Relaxed structures: Si2CGe

In Si2CGe, every Si atom was replaced by Sn or Pb. Each began in the structure of Si2CGe, and the atoms and the lattice relaxed within its symmetry.

Pb2CGe (P3m1), relaxed in PBE (VASP):
{"group": "P3m1", "cell": {"a": 4.105, "c": 7.113}, "sites": [["C", "1b", "1/3", "2/3", 0.6257], ["Ge", "1c", "2/3", "1/3", 0.1363], ["Pb", "1b", "1/3", "2/3", 0.9532], ["Pb", "1c", "2/3", "1/3", 0.5348]]}
